Computed properties of TlIn3F4 (I4mm)

TlIn3F4 was built from TlF (P4/nmm) by replacing 75% of the Tl by In in an ordered pattern.

How was it computed?
Our DFT code relaxed the cell in r2SCAN+rVV10, with our DFT code's soft PAW datasets, plane waves to 500 eV, Gaussian smearing of 0.02 eV. That geometry also served for the hybrid HSE06 (our DFT code). A copy was also relaxed with rVV10 (our DFT code).

Computing times, on virtual CPUs of a shared AMD EPYC server
Method | k-points | One run
r2SCAN+rVV10 (our DFT code) | 5×5×5 | 31 s on 1 CPU
rVV10 (our DFT code) | 5×5×5 | 22 s on 1 CPU
LMBJ (VASP) | 5×5×5 | not given
HSE06 (our DFT code) | 3×3×3 | 37 s on 1 CPU
RPA@r2SCAN (VASP) | n/a | not given
One run is the wall time to compute the 8-atom cell from scratch, at fixed geometry with those k-points, plus any analysis of its bands, orbitals and charges, which differs between methods. The RPA's time for a cell covers about twenty starts of its program, on the primitive cell and several k-meshes, which count as one run.

A machine-learned potential finds that this structure, once disturbed, distorts and gains at least 35 meV per atom. Spin-orbit coupling is left out of the properties listed below, though the crystal holds Tl.

Where are the atoms?
The crystal is tetragonal (I4mm). Its primitive cell in JSON:
{"lattice_angstrom": [[-3.5084, 3.5084, 0.0], [-3.5084, -3.5084, 0.0], [3.5084, 0.0, 6.1966]], "species": ["F", "F", "F", "F", "In", "In", "In", "Tl"], "fractional": [[0.0525, 0.0525, 0.605], [0.5525, 0.5525, 0.605], [0.4411, 0.9411, 0.3821], [0.935, 0.435, 0.3701], [0.8737, 0.8737, 0.2474], [0.3737, 0.3737, 0.2474], [0.6245, 0.1245, 0.749], [0.147, 0.647, 0.7941]]}

What does the calculation predict?
Property | r2SCAN+rVV10 | HSE06 | rVV10
Band gap (eV) | 1.42 | 1.67 | 1.64
Formation energy (eV/atom) | −1.843 | n/a | −1.813
Volume per atom (Å³) | 19.07 | n/a | 20.48
Harmonic-mean electron mass (m_e) | 0.321 | n/a | 0.325

In r2SCAN+rVV10 the gap is indirect; the valence edge is mainly In s; the conduction edge is mainly In p and Tl p.

What is known of its stability?
At 0 K, r2SCAN+rVV10 finds it unstable, with imaginary vibration at the zone centre (down to 113i cm⁻¹). The RPA's numerical error is about 5 meV per atom in a crystal with a clear gap and 15 in one without, or at times three times that, so it doesn't resolve smaller differences. In RPA@r2SCAN (VASP), at the r2SCAN+rVV10 geometry, this crystal's formation energy from the elements is −1.730 eV/atom.